Monoclinic Pb3Sn3Te2Se4 from first principles

This crystal was modelled from PbSnTe2 (P-3m1; itself made from PbTe by substitution) by replacing 66.7% of the Te by Se in an ordered pattern.

Structure relaxed by PBEsol in the program VASP. Also run on that structure: the hybrid HSE06 (VASP).

Computing times, on virtual CPUs of a shared Intel Xeon server
Method | k-points | One run
PBEsol (VASP) | 4×4×4 | 4.3 min on 12 CPUs
r2SCAN (VASP) | 4×4×4 | 8.6 min on 16 CPUs
HSE06 (VASP) | 3×3×3 | 72 min on 16 CPUs
One run is the wall time to compute the 24-atom cell from scratch, at fixed geometry with those k-points, plus any analysis of its bands, orbitals and charges, which differs between methods.

Spin-orbit coupling is left out of the properties listed below, though the crystal holds Pb and Te. A review of the runs doubts the band gap from HSE06 (VASP), as the k-points may have missed a band edge, or a crossing of bands.

The crystal is monoclinic, Cm (No. 8), with a = 43.252 Å, b = 4.345 Å, c = 7.540 Å, β = 100.0°. Its sites are Sn 2a (0.3292, 0, 0.649), 2a (0.8344, 0, 0.157), 2a (0.2464, 0, 0.236), 2a (0.7504, 0, 0.732), 2a (0.6659, 0, 0.312), 2a (0.1646, 0, 0.832); Se 2a (0.1279, 0, 0.132), 2a (0.6282, 0, 0.640), 2a (0.5440, 0, 0.222), 2a (0.4616, 0, 0.805), 2a (0.9560, 0, 0.293), 2a (0.8722, 0, 0.876), 2a (0.7910, 0, 0.464), 2a (0.7089, 0, 0.052); Te 2a (0.0424, 0, 0.713), 2a (0.3757, 0, 0.384), 2a (0.2913, 0, 0.963), 2a (0.2071, 0, 0.544); Pb 2a (0.0853, 0, 0.412), 2a (0.5859, 0, 0.923), 2a (0.0004, 0, 0.015), 2a (0.4969, 0, 0.483), 2a (0.9197, 0, 0.599), 2a (0.4144, 0, 0.062).

Property | Method and value
Band gap (eV) | HSE06 gives 0.29
Formation energy (eV/atom) | PBEsol gives −0.425
Volume per atom (Å³) | PBEsol gives 29.07

At 0 K, the machine-learned potential MACE-MPA-0 finds no imaginary vibration in a supercell of 48 atoms. Its PBEsol energy of mixing from PbSnTe2 and PbSnSe2 in the P-3m1 structure is +15 meV/atom.